Relaxed structures: BaAg2VS4

Films of BaAg2VS4 with (010) faces were cut to different thicknesses. Each has the bulk's composition, and bare surfaces. Indices refer to the conventional cell of the ordered crystal (I222). The in-plane lattice was held at the bulk's, and all atoms relaxed.

The (010) surface of BaAg2VS4 (I222), 3.5 Å film, spin-polarized, relaxed in PBEsol:
8
Lattice="7.9399 0 0 0 6.4473 0 0 0 15.6761" pbc="T T F"
S 6.525 1.216 6.62
S 1.415 5.231 6.62
V 0 0 7.838
Ba 3.97 0 7.838
Ag 1.392 3.224 7.838
Ag 6.548 3.224 7.838
S 1.415 1.216 9.056
S 6.525 5.231 9.056

The (010) surface of BaAg2VS4 (I222), 7.0 Å film, spin-polarized, relaxed in PBEsol:
16
Lattice="7.9399 0 0 0 6.4473 0 0 0 19.1702" pbc="T T F"
S 6.471 1.066 6.401
S 1.469 5.381 6.401
V 0 0 7.617
Ba 3.97 0 7.86
Ag 6.574 2.744 8.116
Ag 1.366 3.703 8.116
S 1.211 1.396 8.923
S 6.729 5.051 8.923
S 5.181 1.827 10.247
S 2.759 4.62 10.247
Ag 2.604 0.479 11.055
Ag 5.336 5.968 11.055
Ba 0 3.224 11.31
V 3.97 3.224 11.553
S 2.501 2.158 12.769
S 5.439 4.289 12.769

The (010) surface of BaAg2VS4 (I222), 10.5 Å film, spin-polarized, relaxed in PBEsol:
24
Lattice="7.9399 0 0 0 6.4473 0 0 0 22.6642" pbc="T T F"
S 6.439 0.99 6.239
S 1.501 5.457 6.239
V 0 0 7.456
Ba 3.97 0 7.895
Ag 6.662 2.685 7.949
Ag 1.278 3.762 7.949
S 1.153 1.408 8.754
S 6.787 5.04 8.754
S 5.29 1.951 10.016
S 2.65 4.496 10.016
Ag 2.493 0 11.332
Ag 5.446 0 11.332
Ba 0 3.224 11.332
V 3.97 3.224 11.332
S 2.65 1.951 12.648
S 5.29 4.496 12.648
S 6.787 1.408 13.91
S 1.153 5.04 13.91
Ag 1.278 2.685 14.715
Ag 6.662 3.762 14.715
Ba 3.97 0 14.769
V 0 0 15.208
S 1.501 0.99 16.425
S 6.439 5.457 16.425
